Relaxed structures: NiCuAl3

One point defect at a time was put into NiCuAl3: Al vacancy (next to 6 Al, 3 Cu and 3 Ni); Cu-on-Ni antisite. The perfect cell has 35 atoms. Its lattice was held, and the atoms relaxed.

NiCuAl3 (R3m), relaxed in PBEsol:
{"group": "R3m", "cell": {"a": 2.767, "c": 30.345}, "sites": [["Al", "3a", 0, 0, 0.1968], ["Al", "3a", 0, 0, 0.3968], ["Al", "3a", 0, 0, 0.6072], ["Cu", "3a", 0, 0, 0.7975], ["Ni", "3a", 0, 0, 0.0016]]}

NiCuAl3 (R3m), relaxed in r2SCAN+rVV10:
{"group": "R3m", "cell": {"a": 2.753, "c": 30.416}, "sites": [["Al", "3a", 0, 0, 0.1971], ["Al", "3a", 0, 0, 0.3968], ["Al", "3a", 0, 0, 0.607], ["Cu", "3a", 0, 0, 0.7976], ["Ni", "3a", 0, 0, 0.0015]]}

A neutral Al vacancy (next to 6 Al, 3 Cu and 3 Ni) in NiCuAl3 (R3m), 35-atom cell, relaxed in r2SCAN:
{"group": "R3", "cell": {"a": 7.302, "c": 30.463}, "sites": [["Al", "3a", 0, 0, 0.4822], ["Al", "3a", 0, 0, 0.8935], ["Al", "9b", 0.0463, 0.8096, 0.5593], ["Al", "9b", 0.0498, 0.811, 0.1497], ["Al", "9b", 0.0552, 0.8097, 0.3487], ["Al", "9b", 0.1423, 0.4282, 0.8933], ["Al", "9b", 0.1423, 0.4231, 0.6823], ["Al", "9b", 0.1437, 0.4302, 0.4829], ["Cu", "3a", 0, 0, 0.0831], ["Cu", "9b", 0.0475, 0.8041, 0.7506], ["Cu", "9b", 0.135, 0.4279, 0.0827], ["Ni", "3a", 0, 0, 0.2875], ["Ni", "9b", 0.0435, 0.8041, 0.9544], ["Ni", "9b", 0.1395, 0.4276, 0.2866]]}

A neutral Al vacancy (next to 6 Al, 3 Cu and 3 Ni) in NiCuAl3 (R3m), 35-atom cell, relaxed in PBEsol:
{"group": "R3", "cell": {"a": 7.321, "c": 30.345}, "sites": [["Al", "3a", 0, 0, 0.1795], ["Al", "3a", 0, 0, 0.7675], ["Al", "9b", 0.0462, 0.8094, 0.8452], ["Al", "9b", 0.0494, 0.8108, 0.4349], ["Al", "9b", 0.0558, 0.8094, 0.6345], ["Al", "9b", 0.1421, 0.4284, 0.1793], ["Al", "9b", 0.1424, 0.4224, 0.9681], ["Al", "9b", 0.1437, 0.4301, 0.7684], ["Cu", "3a", 0, 0, 0.3685], ["Cu", "9b", 0.047, 0.8059, 0.0361], ["Cu", "9b", 0.1353, 0.4277, 0.3683], ["Ni", "3a", 0, 0, 0.5735], ["Ni", "9b", 0.0442, 0.8044, 0.2403], ["Ni", "9b", 0.1407, 0.4294, 0.5725]]}

A neutral Al vacancy (next to 6 Al, 3 Cu and 3 Ni) in NiCuAl3 (R3m), 35-atom cell, relaxed in r2SCAN+rVV10:
{"group": "R3", "cell": {"a": 7.284, "c": 30.416}, "sites": [["Al", "3a", 0, 0, 0.1792], ["Al", "3a", 0, 0, 0.7679], ["Al", "9b", 0.0463, 0.8096, 0.845], ["Al", "9b", 0.0495, 0.8108, 0.4353], ["Al", "9b", 0.0553, 0.8096, 0.6345], ["Al", "9b", 0.1422, 0.4282, 0.179], ["Al", "9b", 0.1423, 0.4229, 0.968], ["Al", "9b", 0.1437, 0.4301, 0.7686], ["Cu", "3a", 0, 0, 0.3687], ["Cu", "9b", 0.0474, 0.805, 0.0362], ["Cu", "9b", 0.1355, 0.4279, 0.3684], ["Ni", "3a", 0, 0, 0.5733], ["Ni", "9b", 0.0438, 0.8044, 0.2401], ["Ni", "9b", 0.1402, 0.4284, 0.5724]]}

A neutral Cu-on-Ni antisite in NiCuAl3 (R3m), 35-atom cell, relaxed in r2SCAN:
{"group": "R3", "cell": {"a": 7.302, "c": 30.463}, "sites": [["Al", "3a", 0, 0, 0.1974], ["Al", "3a", 0, 0, 0.3962], ["Al", "3a", 0, 0, 0.6074], ["Al", "9b", 0.0467, 0.8092, 0.2737], ["Al", "9b", 0.0472, 0.8094, 0.8635], ["Al", "9b", 0.049, 0.807, 0.0648], ["Al", "9b", 0.1412, 0.4256, 0.6057], ["Al", "9b", 0.1423, 0.4295, 0.3967], ["Al", "9b", 0.1441, 0.4284, 0.197], ["Cu", "3a", 0, 0, 0.0015], ["Cu", "3a", 0, 0, 0.7976], ["Cu", "9b", 0.0503, 0.8126, 0.4644], ["Cu", "9b", 0.1433, 0.4289, 0.7979], ["Ni", "9b", 0.0472, 0.8072, 0.6682], ["Ni", "9b", 0.1403, 0.426, 0.0014]]}

A neutral Cu-on-Ni antisite in NiCuAl3 (R3m), 35-atom cell, relaxed in PBEsol:
{"group": "R3", "cell": {"a": 7.321, "c": 30.345}, "sites": [["Al", "3a", 0, 0, 0.1971], ["Al", "3a", 0, 0, 0.3962], ["Al", "3a", 0, 0, 0.6077], ["Al", "9b", 0.0467, 0.8093, 0.274], ["Al", "9b", 0.0472, 0.8093, 0.8632], ["Al", "9b", 0.049, 0.807, 0.0648], ["Al", "9b", 0.1413, 0.4256, 0.6059], ["Al", "9b", 0.1422, 0.4296, 0.3968], ["Al", "9b", 0.1442, 0.4283, 0.1968], ["Cu", "3a", 0, 0, 0.0016], ["Cu", "3a", 0, 0, 0.7975], ["Cu", "9b", 0.0506, 0.8131, 0.4642], ["Cu", "9b", 0.1433, 0.4289, 0.7977], ["Ni", "9b", 0.0472, 0.8071, 0.6683], ["Ni", "9b", 0.1402, 0.4257, 0.0016]]}

A neutral Cu-on-Ni antisite in NiCuAl3 (R3m), 35-atom cell, relaxed in r2SCAN+rVV10:
{"group": "R3", "cell": {"a": 7.284, "c": 30.416}, "sites": [["Al", "3a", 0, 0, 0.1974], ["Al", "3a", 0, 0, 0.3962], ["Al", "3a", 0, 0, 0.6074], ["Al", "9b", 0.0467, 0.8093, 0.2737], ["Al", "9b", 0.0472, 0.8094, 0.8634], ["Al", "9b", 0.049, 0.8071, 0.0648], ["Al", "9b", 0.1413, 0.4257, 0.6057], ["Al", "9b", 0.1423, 0.4295, 0.3968], ["Al", "9b", 0.1441, 0.4284, 0.197], ["Cu", "3a", 0, 0, 0.0015], ["Cu", "3a", 0, 0, 0.7976], ["Cu", "9b", 0.0502, 0.8126, 0.4643], ["Cu", "9b", 0.1433, 0.4288, 0.7979], ["Ni", "9b", 0.0472, 0.8072, 0.6682], ["Ni", "9b", 0.1403, 0.426, 0.0014]]}
